Relaxed structures: NaScO2

In NaScO2, every Sc atom was replaced by Ti, Rh or In. Each began in the structure of NaScO2, and the atoms and the lattice relaxed within its symmetry.

NaTiO2 (R-3m), relaxed in PBEsol (VASP):
{"group": "R-3m", "cell": {"a": 2.956, "c": 16.463}, "sites": [["Na", "3b", 0, 0, 0.5], ["O", "6c", 0, 0, 0.2635], ["Ti", "3a", 0, 0, 0]]}

NaTiO2 (R-3m), held on the lattice of NaScO2, spin-polarized, relaxed in PBEsol (VASP):
{"group": "R-3m", "cell": {"a": 3.151, "c": 16.226}, "sites": [["Na", "3b", 0, 0, 0.5], ["O", "6c", 0, 0, 0.2678], ["Ti", "3a", 0, 0, 0]]}
